Relaxed structures: Li2TaNbO6

In Li2TaNbO6, every Nb atom was replaced by P, V, As or Sb. Each began in the structure of Li2TaNbO6, and the atoms and the lattice relaxed within its symmetry.

Li2TaAsO6 (R-3), held on the lattice of Li2TaNbO6, relaxed in PBE:
{"group": "R-3", "cell": {"a": 5.21, "c": 13.848}, "sites": [["As", "3b", 0, 0, 0.5], ["Li", "6c", 0, 0, 0.2164], ["O", "18f", 0.0061, 0.6003, 0.2447], ["Ta", "3a", 0, 0, 0]]}
